Crystal record: ScTaSe2Te2 (P-6m2)

ScTaSe2Te2 was built from ScVSe2Te2 (P-6m2; itself made from MoSe2 by substitution) by replacing V by Ta.

PBE+D3(BJ): plane-wave DFT (GPAW), gave the structure
LAK: meta-GGA DFT (VASP), at the PBE+D3(BJ) geometry

Computing times, on virtual CPUs of a shared server
Method | k-points | One run
PBE+D3(BJ) (GPAW) | 12×12×3 | 3.6 min on 4 CPUs
LAK (VASP) | 12×12×3 | not given
One run is the wall time to compute the 6-atom cell from scratch, at fixed geometry with those k-points, plus any analysis of its bands, orbitals and charges, which differs between methods.

A machine-learned potential finds that this structure, once disturbed, distorts and gains at least 23 meV per atom. The density of states is a broadened average over interpolated bands, and can be 20% or more from the value at the Fermi level itself.

Property | PBE+D3(BJ) | LAK
Formation energy (eV/atom) | −0.717 | n/a
Volume per atom (Å³) | 24.69 | n/a
Density of states at E_F (states/eV per atom) | 0.89 | 0.80

It has no band gap in PBE+D3(BJ), and the states at the Fermi level are mainly Ta d and Se p.

Hexagonal, P-6m2 (No. 187), with a = 3.737 Å, c = 12.249 Å
Sc 1f (2/3, 1/3, 1/2)
Ta 1c (1/3, 2/3, 0)
Se 2h (1/3, 2/3, 0.3739)
Te 2i (2/3, 1/3, 0.1466)